Relaxed structures: UAsTe

In UAsTe, one Te atom in 8 was replaced by P, Se or Bi. All runs used one cell of 24 atoms, in which the atoms and the lattice relaxed.

P substituting for Te in UAsTe (P4/nmm), 1 in 8, spin-polarized, relaxed in PBEsol:
{"group": "I4mm", "cell": {"a": 8.069, "c": 17.226}, "sites": [["As", "8d", 0, 0.2463, 0.2479], ["As", "8d", 0, 0.25, 0.7506], ["P", "2a", 0, 0, 0.5803], ["Te", "2a", 0, 0, 0.0673], ["Te", "4b", 0, 0.5, 0.0631], ["Te", "8c", 0.2492, 0.2492, 0.4358], ["U", "2a", 0, 0, 0.377], ["U", "2a", 0, 0, 0.876], ["U", "4b", 0, 0.5, 0.3728], ["U", "8c", 0.2378, 0.2378, 0.6227]]}

Se substituting for Te in UAsTe (P4/nmm), 1 in 8, spin-polarized, relaxed in PBEsol:
{"group": "I4mm", "cell": {"a": 8.096, "c": 17.293}, "sites": [["As", "8d", 0, 0.247, 0.2487], ["As", "8d", 0, 0.2509, 0.7505], ["Se", "2a", 0, 0, 0.5727], ["Te", "2a", 0, 0, 0.0663], ["Te", "4b", 0, 0.5, 0.0637], ["Te", "8c", 0.2495, 0.2495, 0.4356], ["U", "2a", 0, 0, 0.3758], ["U", "2a", 0, 0, 0.8749], ["U", "4b", 0, 0.5, 0.3732], ["U", "8c", 0.2435, 0.2435, 0.6242]]}

Bi substituting for Te in UAsTe (P4/nmm), 1 in 8, spin-polarized, relaxed in PBEsol:
{"group": "I4mm", "cell": {"a": 8.167, "c": 17.232}, "sites": [["As", "8d", 0, 0.2474, 0.7496], ["As", "8d", 0, 0.2535, 0.2502], ["Bi", "2a", 0, 0, 0.5656], ["Te", "2a", 0, 0, 0.0645], ["Te", "4b", 0, 0.5, 0.0653], ["Te", "8c", 0.2489, 0.2489, 0.435], ["U", "2a", 0, 0, 0.3715], ["U", "2a", 0, 0, 0.8749], ["U", "4b", 0, 0.5, 0.3741], ["U", "8c", 0.248, 0.248, 0.1264]]}
